Relaxed structures: TiVO4

One point defect at a time was put into TiVO4: O vacancy (next to 2 Ti and 1 V); Ti vacancy. The perfect cell has 24 atoms. Its lattice was held, and the atoms relaxed.

A neutral O vacancy (next to 2 Ti and 1 V) in TiVO4 (Cmmm), 24-atom cell, spin-polarized, relaxed in PBEsol (Quantum ESPRESSO):
{"group": "Imm2", "cell": {"a": 6.501, "b": 11.499, "c": 6.44}, "sites": [["O", "2a", 0, 0, 0.6732], ["O", "2b", 0, 0.5, 0.2942], ["O", "2b", 0, 0.5, 0.6984], ["O", "4d", 0, 0.248, 0.3039], ["O", "4d", 0, 0.2574, 0.7075], ["O", "8e", 0.1909, 0.12, 0.0053], ["O", "8e", 0.2016, 0.3777, 0.9982], ["Ti", "4d", 0, 0.1436, 0.5237], ["Ti", "4d", 0, 0.3813, 0.4932], ["V", "2a", 0, 0, 0.9532], ["V", "2b", 0, 0.5, 0.9912], ["V", "4d", 0, 0.2538, 0.0096]]}

A neutral Ti vacancy in TiVO4 (Cmmm), 24-atom cell, spin-polarized, relaxed in PBEsol (Quantum ESPRESSO):
{"group": "Immm", "cell": {"a": 6.44, "b": 6.501, "c": 11.499}, "sites": [["O", "4g", 0, 0.1844, 0], ["O", "4h", 0, 0.1887, 0.5], ["O", "8l", 0, 0.1929, 0.2434], ["O", "8m", 0.2008, 0.5, 0.377], ["O", "8m", 0.2253, 0.5, 0.1391], ["Ti", "2b", 0, 0.5, 0.5], ["Ti", "4j", 0, 0.5, 0.2373], ["V", "4i", 0, 0, 0.1178], ["V", "4i", 0, 0, 0.375]]}
